Li6Br2I3Cl (P1)

Li6Br2I3Cl was modelled from Li3BrI2 (Imm2) by replacing 25% of the I by Cl in an ordered pattern.

How was it computed?
Structure relaxed by r2SCAN in our DFT code. Also run on that structure: G0W0@PBEsol (VASP).

Computing times, on virtual CPUs of a shared AMD EPYC server
Method | k-points | One run
r2SCAN (our DFT code) | 4×4×4 | 2.2 min on 1 CPU
r2SCAN+D3(BJ) (VASP) | 4×4×4 | not given
HSE06 (Quantum ESPRESSO) | 3×2×3 | not given
G0W0@PBEsol (VASP) | 3×2×3 | not given
evGW0@r2SCAN (VASP) | 2×2×2 | not given
G0W0+BSE (VASP) | 3×3×3 | not given
One run is the wall time to compute the 12-atom cell from scratch, at fixed geometry with those k-points, plus any analysis of its bands, orbitals and charges, which differs between methods. The time of a method with +BSE in its name includes its semilocal bands and screening, but not the run whose gap it borrows.

The G0W0@PBEsol gap is rough, as its basis and k-mesh aren't fully converged. Spin-orbit coupling is left out of the properties listed below, though the crystal holds I. The formation energy's elemental references include the Br2 molecule and the I2 molecule.

Where are the atoms?
data_Li6Br2I3Cl
_symmetry_space_group_name_H-M 'P1'
_symmetry_Int_Tables_number 1
_cell_length_a 7.406
_cell_length_b 7.419
_cell_length_c 7.438
_cell_angle_alpha 60.13
_cell_angle_beta 80.67
_cell_angle_gamma 70.99
loop_
_atom_site_label
_atom_site_fract_x
_atom_site_fract_y
_atom_site_fract_z
Li1 0.9903 0.9705 0.0404
Li2 0.4996 0.5024 0.9959
Li3 0.9647 0.6394 0.6506
Li4 0.4753 0.1326 0.6893
Li5 0.5192 0.8118 0.3112
Li6 0.9651 0.3595 0.3128
Br1 0.8614 0.3609 0.9993
Br2 0.3594 0.8546 0.0108
Cl1 0.8616 0.6958 0.3287
I1 0.3597 0.1959 0.3264
I2 0.8644 0.023 0.6759
I3 0.3595 0.5339 0.6585

What is known of its stability?
At 0 K, r2SCAN finds no imaginary vibration at the zone centre. Its r2SCAN energy of mixing from Li3BrI2 and Li3BrCl2 in the Imm2 structure is +8 meV/atom.

What does the calculation predict?
Band gap (eV): r2SCAN gives 4.86, G0W0@PBEsol gives 6.20
Formation energy (eV/atom): r2SCAN gives −1.697
Volume per atom (Å³): r2SCAN gives 27.92
Mean static permittivity: r2SCAN gives 5.0

In r2SCAN the gap is nearly direct in this ordered cell; the valence edge is mainly I p. The self-consistent evGW0@r2SCAN in the program VASP gives a band gap of 6.90 eV. mBEEF in the program VASP has no result, as its relaxation didn't settle in 14 steps. Excitons were added by the Bethe-Salpeter equation (G0W0+BSE, in VASP), on PBEsol bands moved rigidly to the gap of G0W0@PBEsol. The equation's k-mesh and limited bands can put its refractive index 5% off, or 10% near the absorption edge. Too narrow a borrowed gap puts the excitons too low by as much, and an index too high. In G0W0+BSE, the mean refractive index at 589 nm is 1.87.